Relaxed structures: W3MoO12

The amount of N in W3MoO12 was varied, by putting it in place of one O atom (site 6 of 7) in cells of 32 and 16 atoms. In each cell the atoms and the lattice relaxed.

N substituting for O (site 6 of 7) in W3MoO12 (Cm), 4.17% N, spin-polarized, relaxed in r2SCAN (VASP) (doubtful: the cells may differ in a second way, such as a distortion that only some of them made, so their differences needn't come from the stated change):
32
Lattice="-0.0051 0.007 7.8035 5.3835 -5.3863 3.893 5.2468 5.2566 3.9031" pbc="T T T"
Mo 2.472 0.146 3.611
O 4.266 -4.236 3.897
O 3.759 -1.515 3.907
O 1.168 -1.103 3.882
O 4.158 1.064 3.908
O 3.778 3.689 3.907
W 5.177 -2.563 4.111
W 5.407 2.418 4.148
O 2.634 0.058 5.813
O 5.282 -2.657 5.887
O 5.318 2.489 5.935
Mo 2.439 0.115 7.53
W 8.119 -0.241 7.59
O 6.868 -3.804 7.745
O 4.255 -4.221 7.799
O 3.713 -1.564 7.823
O 6.453 -1.175 7.797
N 4.17 1.037 7.828
O 6.945 1.439 7.832
O 3.829 3.733 7.794
W 5.171 -2.553 8.012
W 5.45 2.433 8.023
O 8.031 -0.151 9.721
O 2.615 0.078 9.685
O 5.29 -2.651 9.785
O 5.311 2.499 9.797
W 8.129 -0.243 11.491
O 6.816 -3.844 11.643
O 6.491 -1.219 11.71
O 6.347 4.079 11.709
O 6.859 1.397 11.75
O 8.04 -0.155 13.621

N substituting for O (site 6 of 7) in W3MoO12 (Cm), 4.17% N, spin-polarized, relaxed in PBEsol (VASP) (doubtful: this method may have relaxed the cell to another structure than the given one):
32
Lattice="-0.011 0.0106 7.7605 5.4102 -5.4183 3.8651 5.3184 5.337 3.88" pbc="T T T"
Mo 2.473 0.099 3.616
O 4.086 -4.059 3.869
O 1.37 -1.292 3.874
O 3.996 -1.307 3.879
O 4.029 1.293 3.888
O 4.026 3.95 3.898
W 5.238 -2.571 4.06
W 5.433 2.462 4.089
O 5.347 -2.658 5.846
O 2.639 0.054 5.77
O 5.389 2.579 5.886
Mo 2.453 0.082 7.499
W 8.181 -0.187 7.559
O 6.727 -3.991 7.709
O 3.953 -1.349 7.749
O 6.699 -1.349 7.747
O 4.046 3.959 7.75
O 4.09 -4.07 7.754
N 4.027 1.239 7.815
O 6.78 1.281 7.766
W 5.24 -2.576 7.94
W 5.41 2.466 7.961
O 2.606 0.066 9.641
O 5.339 -2.649 9.727
O 8.109 -0.089 9.657
O 5.365 2.615 9.76
W 8.177 -0.183 11.44
O 6.696 -4.023 11.585
O 6.733 -1.39 11.626
O 6.632 3.978 11.64
O 6.754 1.257 11.671
O 8.119 -0.105 13.535

N substituting for O (site 6 of 7) in W3MoO12 (Cm), 8.33% N, spin-polarized, relaxed in r2SCAN (VASP) (doubtful: the cells may differ in a second way, such as a distortion that only some of them made, so their differences needn't come from the stated change):
16
Lattice="0.0033 0.0077 3.8968 5.2927 -5.2907 -0.0061 5.4157 5.414 0.0155" pbc="T T T"
O 6.89 -1.386 0.014
O 6.598 1.24 0.054
N 3.845 1.452 0.061
O 4.251 4.207 0.056
W 5.403 -2.395 0.189
W 5.268 2.59 0.243
O 2.614 0.006 1.879
O 8.112 0.132 1.939
O 5.372 -2.551 1.963
O 5.305 2.637 2.057
Mo 2.439 -0.046 3.602
W 8.196 0.227 3.709
O 6.455 -4.088 3.836
O 3.882 -3.769 3.869
O 4.155 -1.097 3.87
O 6.91 3.886 3.908

N substituting for O (site 6 of 7) in W3MoO12 (Cm), 8.33% N, spin-polarized, relaxed in PBEsol (VASP) (doubtful: this method may have relaxed the cell to another structure than the given one):
16
Lattice="0.0026 0.0058 3.8783 5.3482 -5.3497 -0.0044 5.4143 5.4159 0.0119" pbc="T T T"
O 6.782 -1.281 0.013
O 6.774 1.349 0.05
O 4.11 4.061 0.05
N 4.003 1.295 0.057
W 5.39 -2.449 0.177
W 5.312 2.551 0.215
O 2.638 0.019 1.862
O 8.156 0.07 1.928
O 5.394 -2.591 1.963
O 5.339 2.613 2.043
Mo 2.46 -0.004 3.596
W 8.235 0.131 3.71
O 6.659 -3.986 3.817
O 4.065 -3.96 3.865
O 4.032 -1.27 3.855
O 6.773 4.03 3.887
